Crystal record: HfZr2NbC2N2 (P3m1)

HfZr2NbC2N2 was derived from HfZr2NbN4 (P-6m2; itself made from ZrN by substitution) by making a 4 + 4 superlattice of N and C (0001) planes.

Method
Structure relaxed by PBEsol in the program VASP. Relaxed separately: the machine-learned potential PET-OMat-S.

Computing times, on virtual CPUs of a shared server
Method | k-points | One run
PBEsol (VASP) | 13×13×2 | 5.8 min on 4 CPUs
PET-OMat-S | n/a | under 1 s on 1 CPU
One run is the wall time to compute the 16-atom cell from scratch, at fixed geometry with those k-points, plus any analysis of its bands, orbitals and charges, which differs between methods.

The density of states is a broadened average over interpolated bands, and can be 20% or more from the value at the Fermi level itself. The formation energy's elemental references include diamond-cubic C.

Structure
The crystal is trigonal (P3m1). Its primitive cell in POSCAR format:
HfZr2NbC2N2
1.0
3.1614 0 0
-1.5807 2.7379 0
0 0 21.6789
C N Zr Nb Hf
4 4 4 2 2
Direct
0.6667 0.3333 0.4396
0.6667 0.3333 0.557
0.6667 0.3333 0.687
0.6667 0.3333 0.814
0.6667 0.3333 0.9437
0.6667 0.3333 0.0616
0.6667 0.3333 0.188
0.6667 0.3333 0.31
0.3333 0.6667 0.1269
0.3333 0.6667 0.6223
0.3333 0.6667 0.3784
0.3333 0.6667 0.8731
0 0 0.0011
0 0 0.5
0 0 0.2496
0 0 0.7477

Properties
Property | Method and value
Formation energy (eV/atom) | PBEsol gives −1.253, PET-OMat-S gives −1.132
Volume per atom (Å³) | PBEsol gives 11.73, PET-OMat-S gives 12.11
Bulk modulus (GPa) | PET-OMat-S gives 236
Density of states within 0.4 eV of E_F (states/eV per atom) | PBEsol gives 0.23

It has no band gap in PBEsol.

Stability
At 0 K, PET-OMat-S finds no imaginary vibration in a supercell of 64 atoms.